Relaxed structures: Ni3Ag3Sn2

Films of Ni3Ag3Sn2 with (11-20) faces were cut to different thicknesses. Each has the bulk's composition, and bare surfaces. Indices refer to the conventional cell of the ordered crystal (R-3m). The in-plane lattice was held at the bulk's, and all atoms relaxed.

Ni3Ag3Sn2 (R-3m), relaxed in PBEsol:
{"group": "R-3m", "cell": {"a": 4.349, "c": 22.68}, "sites": [["Ag", "3a", 0, 0, 0], ["Ag", "6c", 0, 0, 0.3805], ["Ni", "3b", 0, 0, 0.5], ["Ni", "6c", 0, 0, 0.1152], ["Sn", "6c", 0, 0, 0.2271]]}

The (11-20) surface of Ni3Ag3Sn2 (R-3m), 4.3 Å film, relaxed in r2SCAN:
16
Lattice="8.2195 0.085 0 -2.3738 7.1468 0 0 0 15.1743" pbc="T T F"
Ag 6.67 0.777 6.315
Sn 1.41 2.305 6.256
Sn 4.436 4.926 6.256
Ag -0.825 6.455 6.315
Ag -1.187 3.573 6.541
Ni 4.518 2.394 6.976
Ni 1.328 4.837 6.976
Ni 4.11 0.042 7.127
Ni 2.923 3.616 8.048
Ni 2.514 1.264 8.198
Ni 3.331 5.968 8.198
Ag 0 0 8.634
Sn 5.623 1.353 8.918
Ag 0.362 2.882 8.86
Ag 5.484 4.35 8.86
Sn 0.223 5.879 8.918

The (11-20) surface of Ni3Ag3Sn2 (R-3m), 4.3 Å film, relaxed in PBEsol:
16
Lattice="7.9662 0.0004 0 -2.3741 7.1479 0 0 0 15.1743" pbc="T T F"
Sn 1.377 2.218 6.278
Sn 4.215 4.93 6.278
Ag 6.544 0.729 6.352
Ag -0.951 6.42 6.352
Ag -1.187 3.574 6.464
Ni 4.312 2.371 6.912
Ni 1.28 4.777 6.912
Ni 3.983 0 7.02
Ni 2.796 3.574 8.154
Ni 2.467 1.203 8.263
Ni 3.125 5.945 8.263
Ag 0 0 8.71
Ag 0.236 2.846 8.823
Ag 5.357 4.303 8.823
Sn 5.402 1.356 8.896
Sn 0.19 5.792 8.896

The (11-20) surface of Ni3Ag3Sn2 (R-3m), 6.5 Å film, relaxed in r2SCAN:
24
Lattice="8.2195 0.085 0 -2.3738 7.1468 0 0 0 17.3487" pbc="T T F"
Ag 6.675 0.87 6.44
Sn 2.042 2.034 6.387
Ag -1.187 3.573 6.397
Sn 3.804 5.198 6.387
Ag -0.829 6.362 6.44
Ni 4.501 2.76 6.613
Ni 1.345 4.472 6.613
Ni 4.11 0.042 6.827
Ag 0 0 8.674
Ni 2.482 0.999 8.674
Sn 5.049 1.592 8.674
Ag 0.295 2.772 8.674
Ni 2.923 3.616 8.674
Ag 5.55 4.46 8.674
Sn 0.797 5.639 8.674
Ni 3.363 6.232 8.674
Ni 4.11 0.042 10.522
Ni 4.501 2.76 10.736
Ni 1.345 4.472 10.736
Ag 6.675 0.87 10.909
Ag -0.829 6.362 10.909
Sn 2.042 2.034 10.961
Ag -1.187 3.573 10.952
Sn 3.804 5.198 10.961

The (11-20) surface of Ni3Ag3Sn2 (R-3m), 6.5 Å film, relaxed in PBEsol:
24
Lattice="7.9662 0.0004 0 -2.3741 7.1479 0 0 0 17.3487" pbc="T T F"
Ag 6.651 0.774 6.278
Ag -1.059 6.375 6.278
Sn 1.748 2.009 6.392
Ag -1.187 3.574 6.363
Sn 3.844 5.139 6.392
Ni 4.216 2.597 6.809
Ni 1.376 4.552 6.809
Ni 3.983 0 6.885
Ag 0 0 8.674
Ni 2.619 1.192 8.674
Sn 5.303 1.392 8.674
Ag 0.19 2.802 8.674
Ni 2.796 3.574 8.674
Ag 5.402 4.347 8.674
Sn 0.289 5.757 8.674
Ni 2.973 5.956 8.674
Ni 3.983 0 10.464
Ni 4.216 2.597 10.539
Ni 1.376 4.552 10.539
Sn 1.748 2.009 10.957
Ag -1.187 3.574 10.986
Sn 3.844 5.139 10.957
Ag 6.651 0.774 11.07
Ag -1.059 6.375 11.07

The (11-20) surface of Ni3Ag3Sn2 (R-3m), 8.7 Å film, relaxed in r2SCAN:
32
Lattice="8.2195 0.085 0 -2.3738 7.1468 0 0 0 19.523" pbc="T T F"
Ag -1.187 3.573 6.157
Sn 2.13 2.092 6.254
Sn 3.716 5.14 6.254
Ag 6.689 0.873 6.578
Ag -0.843 6.359 6.578
Ni 4.555 2.703 6.693
Ni 1.29 4.528 6.693
Ni 4.11 0.042 6.867
Ag 0.24 2.732 8.396
Ag 5.605 4.5 8.396
Ni 2.483 0.941 8.53
Ni 3.363 6.291 8.53
Ni 2.923 3.616 8.662
Ag 0 0 8.839
Sn 5.014 1.588 8.853
Sn 0.832 5.644 8.853
Sn 2.019 2.071 10.67
Ag -1.187 3.573 10.684
Sn 3.827 5.161 10.67
Ni 4.11 0.042 10.861
Ni 4.55 2.717 10.993
Ni 1.296 4.514 10.993
Ag 6.792 0.927 11.127
Ag -0.947 6.305 11.127
Ni 2.923 3.616 12.656
Ni 2.477 0.955 12.83
Ni 3.369 6.277 12.83
Ag 0.344 2.785 12.945
Ag 5.502 4.446 12.945
Sn 4.903 1.567 13.269
Sn 0.943 5.665 13.269
Ag 0 0 13.366

The (11-20) surface of Ni3Ag3Sn2 (R-3m), 8.7 Å film, relaxed in PBEsol:
32
Lattice="7.9662 0.0004 0 -2.3741 7.1479 0 0 0 19.523" pbc="T T F"
Ag -1.187 3.574 6.083
Sn 1.877 2.071 6.221
Sn 3.716 5.077 6.221
Ag 6.57 0.765 6.536
Ag -0.978 6.383 6.536
Ni 4.319 2.567 6.775
Ni 1.273 4.581 6.775
Ni 3.983 0 6.882
Ag 0.097 2.736 8.361
Ag 5.495 4.413 8.361
Ni 2.474 1.032 8.501
Ni 3.118 6.117 8.501
Ni 2.796 3.574 8.674
Ag 0 0 8.835
Sn 5.029 1.49 8.889
Sn 0.563 5.658 8.889
Sn 1.75 2.084 10.634
Sn 3.842 5.064 10.634
Ag -1.187 3.574 10.688
Ni 3.983 0 10.849
Ni 4.305 2.543 11.022
Ni 1.287 4.606 11.022
Ag 6.682 0.839 11.162
Ag -1.09 6.31 11.162
Ni 2.796 3.574 12.641
Ni 2.46 1.007 12.748
Ni 3.132 6.141 12.748
Ag 0.209 2.809 12.987
Ag 5.383 4.339 12.987
Sn 4.903 1.503 13.302
Sn 0.689 5.645 13.302
Ag 0 0 13.44

The (11-20) surface of Ni3Ag3Sn2 (R-3m), 10.9 Å film, relaxed in r2SCAN:
40
Lattice="8.2195 0.085 0 -2.3738 7.1468 0 0 0 21.6973" pbc="T T F"
Ag -1.187 3.573 6.337
Ag 6.504 0.977 6.358
Sn 2.09 1.928 6.353
Sn 3.755 5.304 6.353
Ag -0.658 6.254 6.358
Ni 4.427 2.863 6.688
Ni 1.419 4.369 6.688
Ni 4.11 0.042 6.878
Ag 0 0 8.411
Ag 0.294 2.757 8.599
Ag 5.551 4.475 8.599
Ni 2.473 0.908 8.688
Sn 4.992 1.604 8.746
Sn 0.854 5.628 8.746
Ni 3.373 6.324 8.688
Ni 2.923 3.616 8.798
Ni 4.11 0.042 10.849
Ag 6.908 0.834 10.849
Sn 2.058 2.04 10.849
Ni 4.546 2.818 10.849
Ag -1.187 3.573 10.849
Ni 1.299 4.413 10.849
Sn 3.788 5.192 10.849
Ag -1.062 6.398 10.849
Ni 2.923 3.616 12.899
Ni 2.473 0.908 13.01
Sn 4.992 1.604 12.951
Sn 0.854 5.628 12.951
Ni 3.373 6.324 13.01
Ag 0.294 2.757 13.099
Ag 5.551 4.475 13.099
Ag 0 0 13.286
Ni 4.11 0.042 14.82
Ni 4.427 2.863 15.01
Ni 1.419 4.369 15.01
Ag 6.504 0.977 15.34
Sn 2.09 1.928 15.344
Sn 3.755 5.304 15.344
Ag -0.658 6.254 15.34
Ag -1.187 3.573 15.361

The (11-20) surface of Ni3Ag3Sn2 (R-3m), 10.9 Å film, relaxed in PBEsol:
40
Lattice="7.9662 0.0004 0 -2.3741 7.1479 0 0 0 21.6973" pbc="T T F"
Sn 1.569 1.912 6.241
Sn 4.023 5.236 6.241
Ag 6.465 0.869 6.31
Ag -1.187 3.574 6.334
Ag -0.873 6.28 6.31
Ni 3.983 0 6.878
Ni 3.892 2.732 6.894
Ni 1.7 4.416 6.894
Ag 0 0 8.474
Ni 2.454 1.08 8.587
Ag 0.202 2.803 8.617
Ag 5.39 4.345 8.617
Ni 3.138 6.069 8.587
Sn 5.033 1.466 8.717
Sn 0.559 5.683 8.717
Ni 2.796 3.574 8.943
Ni 3.983 0 10.849
Ag 6.744 0.791 10.849
Sn 1.846 1.993 10.849
Ni 4.351 2.635 10.849
Ag -1.187 3.574 10.849
Ni 1.241 4.513 10.849
Sn 3.747 5.155 10.849
Ag -1.152 6.357 10.849
Ni 2.796 3.574 12.754
Sn 5.033 1.466 12.98
Sn 0.559 5.683 12.98
Ni 2.454 1.08 13.11
Ag 0.202 2.803 13.08
Ag 5.39 4.345 13.08
Ni 3.138 6.069 13.11
Ag 0 0 13.224
Ni 3.983 0 14.819
Ni 3.892 2.732 14.803
Ni 1.7 4.416 14.803
Ag 6.465 0.869 15.388
Ag -1.187 3.574 15.364
Ag -0.873 6.28 15.388
Sn 1.569 1.912 15.456
Sn 4.023 5.236 15.456
